Computed properties of In2AlGaS2Se2 (Pm)

In2AlGaS2Se2 was modelled from InGaSSe (Pm; itself made from InSe by substitution) by replacing 50% of the Ga by Al in an ordered pattern.

The geometry is from PBE+D3(BJ) (GPAW, 550 eV cutoff) under symmetry constraints. Single-point runs followed with the hybrid HSE06+D3(BJ) (VASP). Values from the machine-learned potential MACE-MPA-0+D3(BJ) follow a separate relaxation.

Computing times, on virtual CPUs of a shared server
Method | k-points | One run
PBE+D3(BJ) (GPAW) | 4×7×2 | 2.9 min on 6 CPUs
r2SCAN+D4 (VASP) | 4×7×2 | not given
HSE06+D3(BJ) (VASP) | 2×4×1 | not given
MACE-MPA-0+D3(BJ) | n/a | under 1 s on 1 CPU
One run is the wall time to compute the 16-atom cell from scratch, at fixed geometry with those k-points, plus any analysis of its bands, orbitals and charges, which differs between methods.

The formation energy's elemental references include the S8 molecule.

The crystal is monoclinic (Pm). Its primitive cell in fractional coordinates:
a, b, c = 6.599, 3.806, 16.078 Å; α, β, γ = 90°, 90°, 90°
S 0.8342 0 0.3337
S 0.1654 0 0.1434
S 0.3335 0.5 0.3329
S 0.3342 0.5 0.6588
Ga 0.8341 0 0.0736
Ga 0.3255 0.5 0.9348
Al 0.8386 0 0.918
Al 0.3284 0.5 0.0907
Se 0.6696 0.5 0.1514
Se 0.6607 0.5 0.8563
Se 0.8341 0 0.6693
Se 0.1717 0 0.8537
In 0.001 0.5 0.4095
In 0.0033 0.5 0.5822
In 0.5003 0 0.4093
In 0.4988 0 0.5825

Property | PBE+D3(BJ) | HSE06+D3(BJ) | MACE-MPA-0+D3(BJ)
Band gap (eV) | 0.99 | 1.84 | n/a
Formation energy (eV/atom) | −0.617 | n/a | −0.631
Volume per atom (Å³) | 25.24 | n/a | 25.76
Bulk modulus (GPa) | n/a | n/a | 31

In PBE+D3(BJ) the gap is direct; the valence edge is mainly Se p and S p.

At 0 K, MACE-MPA-0+D3(BJ) finds no imaginary vibration in a supercell of 64 atoms. Its PBE+D3(BJ) energy of mixing from InGaSSe and InAlSSe in the Pm structure is −10 meV/atom.